Relaxed structures: Li2TlAsS4

Biaxial strain was applied to Li2TlAsS4 in the (100) plane. Positive strain is tensile. Indices refer to the conventional cell of the ordered crystal (I-42m). The atoms and the rest of the lattice relaxed, so that the only stress is the imposed one.

Li2TlAsS4 (I-42m), relaxed in LDA (GPAW):
{"group": "I-42m", "cell": {"a": 6.523, "c": 7.763}, "sites": [["As", "2b", 0, 0, 0.5], ["Li", "4d", 0, 0.5, 0.25], ["S", "8i", 0.1971, 0.1971, 0.3449], ["Tl", "2a", 0, 0, 0]]}

Li2TlAsS4 (I-42m), +0.5% biaxial strain in the (100) plane, relaxed in HSE06 (VASP):
{"group": "I222", "cell": {"a": 6.585, "b": 6.646, "c": 8.381}, "sites": [["As", "2c", 0, 0, 0.5], ["Li", "4j", 0, 0.5, 0.251], ["S", "8k", 0.1899, 0.1888, 0.3511], ["Tl", "2a", 0, 0, 0]]}

Li2TlAsS4 (I-42m), +0.5% biaxial strain in the (100) plane, relaxed in PBEsol (VASP):
{"group": "I222", "cell": {"a": 6.562, "b": 6.623, "c": 8.018}, "sites": [["As", "2c", 0, 0, 0.5], ["Li", "4j", 0, 0.5, 0.2505], ["S", "8k", 0.1946, 0.1936, 0.3468], ["Tl", "2a", 0, 0, 0]]}

Li2TlAsS4 (I-42m), +0.5% biaxial strain in the (100) plane, relaxed in r2SCAN (VASP):
{"group": "I222", "cell": {"a": 6.595, "b": 6.653, "c": 8.279}, "sites": [["As", "2c", 0, 0, 0.5], ["Li", "4j", 0, 0.5, 0.2531], ["S", "8k", 0.1913, 0.1902, 0.3501], ["Tl", "2a", 0, 0, 0]]}

Li2TlAsS4 (I-42m), +1% biaxial strain in the (100) plane, relaxed in HSE06 (VASP):
{"group": "I222", "cell": {"a": 6.556, "b": 6.679, "c": 8.422}, "sites": [["As", "2c", 0, 0, 0.5], ["Li", "4j", 0, 0.5, 0.2514], ["S", "8k", 0.1903, 0.1881, 0.3514], ["Tl", "2a", 0, 0, 0]]}

Li2TlAsS4 (I-42m), +1% biaxial strain in the (100) plane, relaxed in PBEsol (VASP):
{"group": "I222", "cell": {"a": 6.534, "b": 6.656, "c": 8.058}, "sites": [["As", "2c", 0, 0, 0.5], ["Li", "4j", 0, 0.5, 0.2507], ["S", "8k", 0.1948, 0.1929, 0.3471], ["Tl", "2a", 0, 0, 0]]}

Li2TlAsS4 (I-42m), +1% biaxial strain in the (100) plane, relaxed in r2SCAN (VASP):
{"group": "I222", "cell": {"a": 6.565, "b": 6.686, "c": 8.32}, "sites": [["As", "2c", 0, 0, 0.5], ["Li", "4j", 0, 0.5, 0.2529], ["S", "8k", 0.1916, 0.1895, 0.3506], ["Tl", "2a", 0, 0, 0]]}

Li2TlAsS4 (I-42m), +1.5% biaxial strain in the (100) plane, relaxed in HSE06 (VASP):
{"group": "I222", "cell": {"a": 6.527, "b": 6.712, "c": 8.464}, "sites": [["As", "2c", 0, 0, 0.5], ["Li", "4j", 0, 0.5, 0.2494], ["S", "8k", 0.1906, 0.1874, 0.3519], ["Tl", "2a", 0, 0, 0]]}

Li2TlAsS4 (I-42m), +1.5% biaxial strain in the (100) plane, relaxed in PBEsol (VASP):
{"group": "I222", "cell": {"a": 6.506, "b": 6.689, "c": 8.098}, "sites": [["As", "2c", 0, 0, 0.5], ["Li", "4j", 0, 0.5, 0.251], ["S", "8k", 0.195, 0.1921, 0.3474], ["Tl", "2a", 0, 0, 0]]}

Li2TlAsS4 (I-42m), +1.5% biaxial strain in the (100) plane, relaxed in r2SCAN (VASP):
{"group": "I222", "cell": {"a": 6.54, "b": 6.719, "c": 8.361}, "sites": [["As", "2c", 0, 0, 0.5], ["Li", "4j", 0, 0.5, 0.2475], ["S", "8k", 0.1917, 0.1889, 0.3509], ["Tl", "2a", 0, 0, 0]]}

Li2TlAsS4 (I-42m), +1.5% biaxial strain in the (100) plane, relaxed in LDA (GPAW):
{"group": "I222", "cell": {"a": 6.438, "b": 6.621, "c": 7.88}, "sites": [["As", "2c", 0, 0, 0.5], ["Li", "4j", 0, 0.5, 0.2516], ["S", "8k", 0.1977, 0.1948, 0.3457], ["Tl", "2a", 0, 0, 0]]}

Li2TlAsS4 (I-42m), +1.5% biaxial strain in the (100) plane, other dimensions held, relaxed in HSE06 (VASP):
{"group": "I222", "cell": {"a": 6.613, "b": 6.712, "c": 8.464}, "sites": [["As", "2c", 0, 0, 0.5], ["Li", "4j", 0, 0.5, 0.251], ["S", "8k", 0.1891, 0.1873, 0.352], ["Tl", "2a", 0, 0, 0]]}

Li2TlAsS4 (I-42m), +1.5% biaxial strain in the (100) plane, other dimensions held, relaxed in PBEsol (VASP):
{"group": "I222", "cell": {"a": 6.59, "b": 6.689, "c": 8.098}, "sites": [["As", "2c", 0, 0, 0.5], ["Li", "4j", 0, 0.5, 0.2503], ["S", "8k", 0.1935, 0.1919, 0.3475], ["Tl", "2a", 0, 0, 0]]}

Li2TlAsS4 (I-42m), +1.5% biaxial strain in the (100) plane, other dimensions held, relaxed in r2SCAN (VASP):
{"group": "I222", "cell": {"a": 6.62, "b": 6.719, "c": 8.361}, "sites": [["As", "2c", 0, 0, 0.5], ["Li", "4j", 0, 0.5, 0.2525], ["S", "8k", 0.1904, 0.1886, 0.3509], ["Tl", "2a", 0, 0, 0]]}
